Relaxed structures: CoAsO4

Hydrostatic pressure was applied to CoAsO4. The atoms and the lattice relaxed at each pressure.

CoAsO4 (C2/m), relaxed in LDA (SIESTA):
{"group": "C2/m", "cell": {"a": 9.787, "b": 2.842, "c": 4.864, "beta": 119.37}, "sites": [["As", "2d", 0, 0.5, 0.5], ["Co", "2a", 0, 0, 0], ["O", "4i", 0.1086, 0.5, 0.2725], ["O", "4i", 0.1165, 0, 0.7887]]}

CoAsO4 (C2/m), at 2 GPa, relaxed in r2SCAN+D3(BJ) (our DFT code):
{"group": "C2/m", "cell": {"a": 9.93, "b": 2.817, "c": 4.828, "beta": 118.54}, "sites": [["As", "2d", 0, 0.5, 0.5], ["Co", "2a", 0, 0, 0], ["O", "4i", 0.1054, 0.5, 0.2821], ["O", "4i", 0.1123, 0, 0.7728]]}

CoAsO4 (C2/m), at 2 GPa, relaxed in rVV10 (our DFT code):
{"group": "C2/m", "cell": {"a": 9.927, "b": 2.893, "c": 4.943, "beta": 119.38}, "sites": [["As", "2d", 0, 0.5, 0.5], ["Co", "2a", 0, 0, 0], ["O", "4i", 0.108, 0.5, 0.2794], ["O", "4i", 0.1154, 0, 0.781]]}

CoAsO4 (C2/m), at 2 GPa, relaxed in HSE06+D3(BJ) (our DFT code):
{"group": "C2/m", "cell": {"a": 9.884, "b": 2.797, "c": 4.796, "beta": 118.46}, "sites": [["As", "2d", 0, 0.5, 0.5], ["Co", "2a", 0, 0, 0], ["O", "4i", 0.1047, 0.5, 0.2833], ["O", "4i", 0.1114, 0, 0.7699]]}

CoAsO4 (C2/m), at 2 GPa, relaxed in LDA (SIESTA):
{"group": "C2/m", "cell": {"a": 9.594, "b": 2.836, "c": 4.854, "beta": 119.95}, "sites": [["As", "2d", 0, 0.5, 0.5], ["Co", "2a", 0, 0, 0], ["O", "4i", 0.1114, 0.5, 0.2754], ["O", "4i", 0.1192, 0, 0.7912]]}

CoAsO4 (C2/m), at 4 GPa, relaxed in r2SCAN+D3(BJ) (our DFT code):
{"group": "C2/m", "cell": {"a": 9.75, "b": 2.811, "c": 4.818, "beta": 119.06}, "sites": [["As", "2d", 0, 0.5, 0.5], ["Co", "2a", 0, 0, 0], ["O", "4i", 0.1078, 0.5, 0.2843], ["O", "4i", 0.1148, 0, 0.7752]]}

CoAsO4 (C2/m), at 4 GPa, relaxed in rVV10 (our DFT code):
{"group": "C2/m", "cell": {"a": 9.764, "b": 2.885, "c": 4.931, "beta": 119.87}, "sites": [["As", "2d", 0, 0.5, 0.5], ["Co", "2a", 0, 0, 0], ["O", "4i", 0.1103, 0.5, 0.2817], ["O", "4i", 0.1177, 0, 0.7833]]}

CoAsO4 (C2/m), at 4 GPa, relaxed in HSE06+D3(BJ) (our DFT code):
{"group": "C2/m", "cell": {"a": 9.72, "b": 2.791, "c": 4.786, "beta": 118.95}, "sites": [["As", "2d", 0, 0.5, 0.5], ["Co", "2a", 0, 0, 0], ["O", "4i", 0.1069, 0.5, 0.2854], ["O", "4i", 0.1137, 0, 0.7723]]}

CoAsO4 (C2/m), at 4 GPa, relaxed in LDA (SIESTA):
{"group": "C2/m", "cell": {"a": 9.454, "b": 2.83, "c": 4.845, "beta": 120.39}, "sites": [["As", "2d", 0, 0.5, 0.5], ["Co", "2a", 0, 0, 0], ["O", "4i", 0.1135, 0.5, 0.2776], ["O", "4i", 0.1212, 0, 0.7931]]}

CoAsO4 (C2/m), at 6 GPa, relaxed in r2SCAN+D3(BJ) (our DFT code):
{"group": "C2/m", "cell": {"a": 9.617, "b": 2.805, "c": 4.808, "beta": 119.45}, "sites": [["As", "2d", 0, 0.5, 0.5], ["Co", "2a", 0, 0, 0], ["O", "4i", 0.1096, 0.5, 0.2861], ["O", "4i", 0.1167, 0, 0.7772]]}

CoAsO4 (C2/m), at 6 GPa, relaxed in rVV10 (our DFT code):
{"group": "C2/m", "cell": {"a": 9.639, "b": 2.878, "c": 4.92, "beta": 120.23}, "sites": [["As", "2d", 0, 0.5, 0.5], ["Co", "2a", 0, 0, 0], ["O", "4i", 0.112, 0.5, 0.2834], ["O", "4i", 0.1194, 0, 0.785]]}

CoAsO4 (C2/m), at 6 GPa, relaxed in HSE06+D3(BJ) (our DFT code):
{"group": "C2/m", "cell": {"a": 9.593, "b": 2.786, "c": 4.776, "beta": 119.32}, "sites": [["As", "2d", 0, 0.5, 0.5], ["Co", "2a", 0, 0, 0], ["O", "4i", 0.1086, 0.5, 0.2871], ["O", "4i", 0.1155, 0, 0.7742]]}

CoAsO4 (C2/m), at 6 GPa, relaxed in LDA (SIESTA):
{"group": "C2/m", "cell": {"a": 9.343, "b": 2.825, "c": 4.835, "beta": 120.72}, "sites": [["As", "2d", 0, 0.5, 0.5], ["Co", "2a", 0, 0, 0], ["O", "4i", 0.1152, 0.5, 0.2793], ["O", "4i", 0.1227, 0, 0.7946]]}
